Hf2TiNbN4 (Cmmm)

The starting structure is that of TiN (Fm-3m), with 1/2 of the Ti replaced by Hf and 1/4 of the Ti replaced by Nb in one ordered arrangement.

The geometry is from PBEsol (VASP, 520 eV cutoff) under symmetry constraints. Values from the machine-learned potential SevenNet-0 follow a separate relaxation.

Computing times, on virtual CPUs of a shared server
Method | k-points | One run
PBEsol (VASP) | 7×7×12 | 4.7 min on 2 CPUs
revTPSS (VASP) | 7×7×12 | 12 min on 4 CPUs
SevenNet-0 | n/a | under 1 s on 1 CPU
One run is the wall time to compute the 8-atom cell from scratch, at fixed geometry with those k-points, plus any analysis of its bands, orbitals and charges, which differs between methods.

The density of states is a broadened average over interpolated bands, and can be 20% or more from the value at the Fermi level itself. The k-mesh alone can make changes of about 3% in the density of states, so its trend here is hardly resolved.

data_Hf2TiNbN4
_symmetry_space_group_name_H-M 'Cmmm'
_symmetry_Int_Tables_number 65
_cell_length_a 6.25
_cell_length_b 8.802
_cell_length_c 3.101
_cell_angle_alpha 90
_cell_angle_beta 90
_cell_angle_gamma 90
loop_
_atom_site_label
_atom_site_fract_x
_atom_site_fract_y
_atom_site_fract_z
N1 0 0.2446 0
N2 0.2404 0 0.5
Ti1 0 0 0
Nb1 0 0.5 0
Hf1 0.25 0.25 0.5

Method | Formation energy (eV/atom) | Volume per atom (Å³) | Bulk modulus (GPa) | Density of states at E_F (states/eV per atom)
PBEsol | −1.776 | 10.66 | n/a | 0.40
SevenNet-0 | −1.593 | 11.13 | 289 | n/a

It has no band gap in PBEsol, and the states at the Fermi level are mainly Ti d, Nb d and Hf d.

At 0 K, SevenNet-0 finds it unstable, with imaginary vibration at the zone centre (down to 81i cm⁻¹).